Trigonal Hf4MoTa5Si6 from first principles

Hf4MoTa5Si6 was derived from Hf4ZrTa5Si6 (P3; itself made from Ta5Si3 by substitution) by replacing Zr by Mo.

GPAW relaxed the cell in PBEsol, with GPAW's PBE PAW data sets, plane waves to 550 eV, Gaussian smearing of 0.1 eV. A copy was also relaxed with the machine-learned potential PET-OMAD-S.

Computing times, on virtual CPUs of a shared server
Method | k-points | One run
PBEsol (GPAW) | 5×5×6 | 2.9 min on 6 CPUs
r2SCAN (Quantum ESPRESSO) | 5×5×6 | not given
PET-OMAD-S | n/a | under 1 s on 1 CPU
One run is the wall time to compute the 16-atom cell from scratch, at fixed geometry with those k-points, plus any analysis of its bands, orbitals and charges, which differs between methods.

The density of states is a broadened average over interpolated bands, and can be 20% or more from the value at the Fermi level itself. The k-mesh alone can make changes of about 3% in the density of states, so its trend here is hardly resolved. A review of the runs doubts the density of states, as the average over energy may be far from the value at the Fermi level itself, and can even change the other way.

The crystal is trigonal (P3). Its primitive cell in POSCAR format:
Hf4MoTa5Si6
1.0
-3.8083 6.5962 0
-3.8083 -6.5962 0
0 0 5.2456
Si Mo Hf Ta
6 1 4 5
Direct
0.3287 0.2734 0.2479
0.7339 0.6711 0.752
0.9372 0.2661 0.752
0.7266 0.0553 0.2479
0.9447 0.6713 0.2479
0.3289 0.0628 0.752
0 0 0.9957
0.575 0.9096 0.7473
0.0904 0.6654 0.7473
0.3346 0.425 0.7473
0.6667 0.3333 0.0013
0.0738 0.4088 0.2547
0.335 0.9262 0.2547
0.5912 0.665 0.2547
0.6667 0.3333 0.4996
0 0 0.4974

At 0 K, PET-OMAD-S finds no imaginary vibration in a supercell of 32 atoms.

Property | Method and value
Formation energy (eV/atom) | PBEsol gives −0.639, PET-OMAD-S gives −0.665
Volume per atom (Å³) | PBEsol gives 16.47, PET-OMAD-S gives 16.42
Bulk modulus (GPa) | PET-OMAD-S gives 176
Density of states within 0.4 eV of E_F (states/eV per atom) | PBEsol gives 0.66

It has no band gap in PBEsol, and the states at the Fermi level are mainly Ta d and Hf d.